Relaxed structures: FeCoB2

In FeCoB2, one Fe atom in 6 was replaced by Cr or Mn. All runs used one cell of 24 atoms, in which the atoms and the lattice relaxed.

Cr substituting for Fe in FeCoB2 (Amm2), 1 in 6, spin-polarized, relaxed in PBEsol (VASP):
{"group": "Imm2", "cell": {"a": 5.973, "b": 8.482, "c": 7.29}, "sites": [["B", "2a", 0, 0, 0.565], ["B", "2b", 0, 0.5, 0.0727], ["B", "4c", 0.2486, 0.5, 0.9243], ["B", "4d", 0, 0.1682, 0.0762], ["B", "4d", 0, 0.3319, 0.5755], ["B", "8e", 0.2484, 0.3314, 0.4304], ["Co", "4c", 0.2489, 0.5, 0.6383], ["Co", "8e", 0.2498, 0.3375, 0.1387], ["Cr", "2a", 0, 0, 0.8577], ["Fe", "2b", 0, 0.5, 0.3633], ["Fe", "4d", 0, 0.1675, 0.3587], ["Fe", "4d", 0, 0.3312, 0.8597]]}

Mn substituting for Fe in FeCoB2 (Amm2), 1 in 6, spin-polarized, relaxed in PBEsol (VASP):
{"group": "Imm2", "cell": {"a": 5.971, "b": 8.499, "c": 7.26}, "sites": [["B", "2a", 0, 0, 0.5694], ["B", "2b", 0, 0.5, 0.0738], ["B", "4c", 0.2496, 0.5, 0.9259], ["B", "4d", 0, 0.1676, 0.0751], ["B", "4d", 0, 0.333, 0.5745], ["B", "8e", 0.2495, 0.3325, 0.4286], ["Co", "4c", 0.2498, 0.5, 0.6384], ["Co", "8e", 0.2496, 0.1647, 0.6385], ["Fe", "2b", 0, 0.5, 0.3616], ["Fe", "4d", 0, 0.1674, 0.3595], ["Fe", "4d", 0, 0.333, 0.8599], ["Mn", "2a", 0, 0, 0.8599]]}

Mn substituting for Fe in FeCoB2 (Amm2), 1 in 6, spin-polarized, relaxed in r2SCAN (VASP) (doubtful):
{"group": "Imm2", "cell": {"a": 5.928, "b": 8.677, "c": 7.315}, "sites": [["B", "2a", 0, 0, 0.564], ["B", "2b", 0, 0.5, 0.0761], ["B", "4c", 0.2491, 0.5, 0.926], ["B", "4d", 0, 0.1699, 0.0751], ["B", "4d", 0, 0.3343, 0.5749], ["B", "8e", 0.2487, 0.3322, 0.4309], ["Co", "4c", 0.2463, 0, 0.1387], ["Co", "8e", 0.2477, 0.1633, 0.6398], ["Fe", "2b", 0, 0.5, 0.3609], ["Fe", "4d", 0, 0.1695, 0.3568], ["Fe", "4d", 0, 0.3336, 0.8583], ["Mn", "2a", 0, 0, 0.8568]]}
